Relaxed structures: CaZn3F8

One point defect at a time was put into CaZn3F8: F vacancy (site 4 of 8); F vacancy (site 5 of 8); F interstitial. The perfect cell has 36 atoms. Its lattice was held, and the atoms relaxed.

CaZn3F8 (Cm), relaxed in r2SCAN:
{"group": "Cm", "cell": {"a": 12.442, "b": 3.899, "c": 6.498, "beta": 95.24}, "sites": [["Ca", "2a", 0.4983, 0.5, 0.9978], ["F", "2a", 0.1348, 0, 0.2463], ["F", "2a", 0.1385, 0.5, 0.5539], ["F", "2a", 0.1775, 0, 0.8704], ["F", "2a", 0.3123, 0, 0.4597], ["F", "2a", 0.3172, 0.5, 0.0838], ["F", "2a", 0.4571, 0, 0.2075], ["F", "2a", 0.4586, 0, 0.824], ["F", "2a", 0.497, 0.5, 0.5672], ["Zn", "2a", 0.1697, 0, 0.565], ["Zn", "2a", 0.2803, 0, 0.1342], ["Zn", "2a", 0.471, 0, 0.518]]}

CaZn3F8 (Cm), relaxed in PBEsol:
{"group": "Cm", "cell": {"a": 12.466, "b": 3.906, "c": 6.499, "beta": 95.43}, "sites": [["Ca", "2a", 0.4983, 0.5, 0.9981], ["F", "2a", 0.1348, 0, 0.2448], ["F", "2a", 0.1377, 0.5, 0.552], ["F", "2a", 0.1772, 0, 0.8705], ["F", "2a", 0.3118, 0, 0.4605], ["F", "2a", 0.3183, 0.5, 0.0811], ["F", "2a", 0.4559, 0, 0.2079], ["F", "2a", 0.4611, 0, 0.8262], ["F", "2a", 0.497, 0.5, 0.5687], ["Zn", "2a", 0.1692, 0, 0.5649], ["Zn", "2a", 0.2804, 0, 0.134], ["Zn", "2a", 0.4706, 0, 0.519]]}

A neutral F vacancy (site 4 of 8) in CaZn3F8 (Cm), 36-atom cell, relaxed in r2SCAN:
35
Lattice="-0.5391 3.8992 6.476 -6.2209 -5.8488 0.0526 6.2209 -5.8488 -0.0526" pbc="T T T"
Ca 6.136 -5.851 0.003
F -2.211 -7.777 0.546
F 3.861 -5.835 0.547
F -2.218 -3.945 0.558
Zn -2.873 -5.861 0.783
Zn 3.403 -3.873 0.822
Zn 3.463 -7.822 0.86
F -0.581 -9.782 1.326
F -0.665 -1.933 1.404
F 1.582 -7.768 1.537
F 1.491 -3.882 1.573
F -4.712 -5.917 1.655
F -2.538 -5.809 2.861
F 3.64 -3.891 2.883
F -2.581 -1.979 3.093
Zn -0.645 -5.829 3.325
Zn 5.577 -3.906 3.281
F -0.349 -7.797 3.469
F 1.405 -5.83 3.529
Zn -0.663 -1.945 3.485
F -4.815 -3.921 3.597
Zn 1.827 -3.888 3.63
F 1.401 -1.94 3.639
Zn 1.872 -0.003 3.62
Zn -4.46 -1.949 3.656
F -0.395 -0.006 3.831
F -0.362 -3.873 3.872
F -1.035 -5.958 5.292
F -1.031 2.055 5.314
F 1.825 -3.986 5.603
F -0.899 -1.95 5.638
F -4.62 -1.944 5.64
F 1.773 0.079 5.6
Ca -0.473 -4.051 6.366
Ca -0.509 0.144 6.364

A neutral F vacancy (site 4 of 8) in CaZn3F8 (Cm), 36-atom cell, relaxed in PBEsol:
35
Lattice="-0.5504 3.9059 6.4756 -6.2329 -5.8588 0.0625 6.2329 -5.8588 -0.0625" pbc="T T T"
Ca 6.125 -5.872 0.06
F -2.186 -7.761 0.54
F 3.866 -5.858 0.539
F -2.17 -3.979 0.529
Zn -2.899 -5.866 0.723
Zn 3.417 -3.877 0.819
Zn -2.749 -2.001 0.905
F -0.592 -9.806 1.343
F -0.676 -1.946 1.419
F 1.604 -7.81 1.513
F 1.486 -3.869 1.552
F -4.708 -5.947 1.666
F -2.5 -5.764 2.798
F 3.633 -3.904 2.883
F -2.596 -1.986 3.119
Zn 5.576 -3.913 3.288
F -0.378 -7.797 3.353
Zn -0.673 -5.845 3.427
F 1.348 -5.832 3.451
Zn -0.678 -1.944 3.515
F -4.839 -3.933 3.606
Zn 1.813 -3.889 3.616
Zn -4.489 -1.952 3.639
F 1.388 -1.935 3.649
Zn 1.913 0 3.605
F -0.397 -3.883 3.911
F -0.424 -0.005 3.877
F -1.068 -5.995 5.35
F -1.005 2.094 5.329
F 1.813 -4.04 5.586
F -4.704 -1.908 5.622
F 1.798 0.092 5.584
F -0.867 -1.958 5.711
Ca -0.493 0.16 6.333
Ca -0.477 -4.068 6.382

A neutral F vacancy (site 5 of 8) in CaZn3F8 (Cm), 36-atom cell, relaxed in r2SCAN:
35
Lattice="-0.5391 3.8992 6.476 -6.2209 -5.8488 0.0526 6.2209 -5.8488 -0.0526" pbc="T T T"
Ca -0.012 -0.181 0.047
Ca -0.012 -3.9 0.123
F -2.287 -7.725 0.591
F 3.93 -5.956 0.608
F -2.315 -3.884 0.655
Zn 3.471 -3.911 0.665
Zn 3.295 -7.837 0.861
Zn -2.812 -5.824 0.934
F -0.576 -5.819 1.369
F -0.422 -2.03 1.435
F 1.63 -3.997 1.635
F 1.396 -7.856 1.651
F -4.673 -5.701 1.667
F 3.845 -3.781 2.724
F -2.579 -2.009 2.948
F -2.556 -5.883 3.083
Zn -0.598 -5.849 3.336
Zn -0.635 -1.99 3.395
Zn 5.614 -3.84 3.48
F -0.349 0.02 3.492
F 1.44 -5.823 3.636
Zn 2.023 -3.9 3.628
F 1.419 -2.007 3.614
Zn 1.776 -0.014 3.628
F -4.836 -3.854 3.729
Zn -4.363 -1.92 3.762
F -0.51 -3.996 3.99
F -0.454 -7.669 4.098
F -1.035 -1.805 5.332
F -1.153 1.826 5.41
F 1.72 -3.891 5.613
F 1.638 -0.002 5.606
F -4.484 -1.961 5.723
F -1.309 -5.866 6.398
Ca -0.561 -3.741 6.385

A neutral F vacancy (site 5 of 8) in CaZn3F8 (Cm), 36-atom cell, relaxed in PBEsol:
35
Lattice="-0.5504 3.9059 6.4756 -6.2329 -5.8588 0.0625 6.2329 -5.8588 -0.0625" pbc="T T T"
Ca -0.007 -3.911 0.147
Ca -0.02 -0.185 0.059
F -2.272 -7.732 0.567
F 3.947 -5.97 0.581
F -2.309 -3.896 0.645
Zn 3.488 -3.914 0.649
Zn 3.307 -7.854 0.854
Zn -2.819 -5.837 0.926
F -0.579 -5.829 1.37
F -0.437 -2.044 1.443
F 1.402 -7.851 1.633
F 1.652 -4.003 1.623
F -4.682 -5.736 1.658
F 3.859 -3.77 2.718
F -2.595 -2.006 2.959
F -2.578 -5.899 3.078
Zn -0.617 -5.857 3.338
Zn -0.645 -1.998 3.405
Zn 5.613 -3.848 3.498
F -0.36 0.024 3.455
F 1.42 -5.826 3.631
Zn 2.027 -3.905 3.621
F 1.409 -2.016 3.614
Zn 1.762 -0.016 3.614
F -4.871 -3.854 3.69
Zn -4.389 -1.915 3.758
F -0.557 -4.012 4.023
F -0.491 -7.678 4.116
F -1 -1.797 5.346
F -1.131 1.817 5.436
F 1.718 -3.906 5.604
F 1.63 0.017 5.595
F -4.517 -1.971 5.718
Ca -0.569 -3.745 6.387
F -1.299 -5.875 6.479

A neutral F interstitial in CaZn3F8 (Cm), 36-atom cell, spin-polarized, relaxed in r2SCAN:
37
Lattice="-0.5391 3.8992 6.476 -6.2209 -5.8488 0.0526 6.2209 -5.8488 -0.0526" pbc="T T T"
Ca -0.219 -3.949 0.064
F -2.389 -7.767 0.474
F -2.486 -4.032 0.498
Zn 3.311 -3.939 0.634
Zn 3.354 -7.904 0.826
F 3.737 -5.963 0.8
Zn -3.089 -5.936 0.811
F -0.734 -9.749 1.259
F -0.772 -2.054 1.33
F -0.475 -5.905 1.358
F 1.511 -7.976 1.543
F -4.867 -5.942 1.58
F 1.54 -3.859 1.564
F -2.563 -5.8 2.789
F 3.606 -3.697 2.89
F -2.643 -2.275 3.024
Zn -0.599 -5.881 3.326
Zn 5.507 -3.98 3.264
Zn -0.695 -1.951 3.336
F 1.571 -5.907 3.392
F -0.393 -7.855 3.529
F -0.342 -3.905 3.508
F -0.756 -0.044 3.47
F -4.897 -4.051 3.57
Zn 1.806 -3.91 3.574
Zn -4.482 -2.048 3.618
F 1.349 -1.899 3.587
Zn 2.077 -0.066 3.879
F -2.662 -6.309 5.34
F -0.234 -5.817 5.264
F -1 -2 5.291
F -1.104 1.936 5.292
F 1.79 -3.854 5.53
F -4.616 -2.087 5.551
F 1.208 0.133 5.593
Ca 5.422 -1.893 6.344
Ca -0.617 -3.934 6.465

A neutral F interstitial in CaZn3F8 (Cm), 36-atom cell, spin-polarized, relaxed in PBEsol:
37
Lattice="-0.5504 3.9059 6.4756 -6.2329 -5.8588 0.0625 6.2329 -5.8588 -0.0625" pbc="T T T"
Ca -0.227 -3.958 0.048
F -2.38 -7.774 0.483
F -2.48 -4.042 0.495
Zn 3.312 -3.943 0.65
Zn 3.362 -7.919 0.819
F 3.772 -5.981 0.774
Zn -3.092 -5.946 0.82
F -0.723 -9.769 1.265
F -0.505 -5.91 1.349
F -0.773 -2.068 1.327
F 1.509 -7.974 1.525
F -4.88 -5.952 1.56
F 1.525 -3.882 1.552
F -2.58 -5.819 2.807
F 3.6 -3.711 2.854
F -2.656 -2.277 3.015
Zn -0.594 -5.89 3.317
Zn 5.51 -3.99 3.26
Zn -0.701 -1.955 3.338
F 1.555 -5.918 3.389
F -0.393 -7.868 3.527
F -0.34 -3.914 3.513
F -0.761 -0.046 3.514
F -4.903 -4.064 3.57
Zn 1.801 -3.914 3.568
Zn -4.497 -2.056 3.618
F 1.352 -1.894 3.579
Zn 2.074 -0.061 3.898
F -0.27 -5.83 5.266
F -0.991 -2.018 5.303
F -1.11 1.956 5.298
F -2.692 -6.291 5.368
F 1.786 -3.872 5.523
F -4.622 -2.084 5.551
F 1.19 0.146 5.603
Ca 5.423 -1.891 6.337
Ca -0.639 -3.949 6.467
